Relaxed structures: PbSi5C6

In PbSi5C6, one Si atom in 10 (site 3 of 5) was replaced by P, Ga or Ge. All runs used one cell of 24 atoms, in which the atoms and the lattice relaxed.

P substituting for Si (site 3 of 5) in PbSi5C6 (Cm), 1 in 10, relaxed in PBEsol (VASP):
24
Lattice="-0.008 6.3411 -0.0015 1.8495 -3.1716 -5.1949 -6.4364 -1.5759 -5.1879" pbc="T T T"
Si -4.308 -3.181 -9.345
Si -4.316 0.029 -9.345
C -5.479 0.044 -7.761
C -5.485 3.144 -7.764
Pb -2.115 1.593 -7.553
Pb -2.11 -1.576 -7.55
Si -5.252 -1.575 -6.651
P -5.259 1.591 -6.673
C -3.521 -1.579 -5.915
C -3.589 1.59 -5.944
Si 0.07 -0.001 -5.815
Si 0.065 3.171 -5.804
C 1.814 3.17 -5.177
Si -3.112 -0.002 -4.984
Si -3.123 3.184 -4.986
C -1.213 0.008 -4.333
C -1.251 3.163 -4.347
C -4.391 0.01 -3.706
C -4.4 3.178 -3.707
Si -0.874 -1.596 -3.262
Si -0.872 1.596 -3.255
C -1.89 1.585 -1.656
C -1.897 4.756 -1.657
C 0 3.171 -0.014

Ga substituting for Si (site 3 of 5) in PbSi5C6 (Cm), 1 in 10, relaxed in PBEsol (VASP):
24
Lattice="0.0029 6.3429 -0.002 1.8379 -3.1689 -5.2473 -6.5124 -1.587 -5.2739" pbc="T T T"
Si -4.438 -3.155 -9.471
Si -4.434 -0.013 -9.475
Pb -2.16 -1.585 -7.637
Pb -2.153 1.588 -7.631
Si -5.332 -1.587 -6.813
Ga -5.327 1.587 -6.789
C -3.582 -1.586 -5.992
Si 0.042 0.002 -5.852
C -3.492 1.589 -5.94
Si 0.055 3.174 -5.865
C 1.755 0.001 -5.178
C 1.817 3.175 -5.244
Si -3.118 -0.001 -5.044
Si -3.104 3.176 -5.042
C -1.29 -0.012 -4.387
C -1.244 3.184 -4.376
C -4.467 -0.005 -3.789
C -4.459 3.172 -3.791
Si -0.86 -1.572 -3.288
Si -0.87 1.572 -3.299
C 0.934 -1.519 -2.678
C 0.929 1.519 -2.684
C -1.92 1.585 -1.683
C -1.909 4.757 -1.682

Ge substituting for Si (site 3 of 5) in PbSi5C6 (Cm), 1 in 10, relaxed in PBEsol (VASP):
24
Lattice="-0.0001 6.3815 0 1.8485 -3.1908 -5.2268 -6.4774 -1.5953 -5.2295" pbc="T T T"
Si -4.364 -3.188 -9.405
Si -4.364 -0.002 -9.405
C -5.532 -3.145 -7.877
C -5.536 -0.046 -7.878
Pb -2.144 -1.596 -7.616
Pb -2.126 1.595 -7.623
Si -5.288 -1.596 -6.737
Ge -5.292 1.596 -6.729
C -3.542 -1.596 -5.955
C -3.474 1.596 -5.932
Si 0.049 -0.001 -5.835
Si 0.065 3.192 -5.84
C 1.782 -0.001 -5.164
C 1.823 3.191 -5.211
Si -3.119 -0.006 -5.011
Si -3.113 3.197 -5.009
C -1.261 -0.005 -4.362
C -1.24 3.196 -4.356
C -4.428 0.001 -3.744
C -4.426 3.189 -3.745
Si -0.871 -1.588 -3.275
Si -0.88 1.588 -3.278
C -1.912 1.596 -1.665
C -1.903 4.785 -1.663
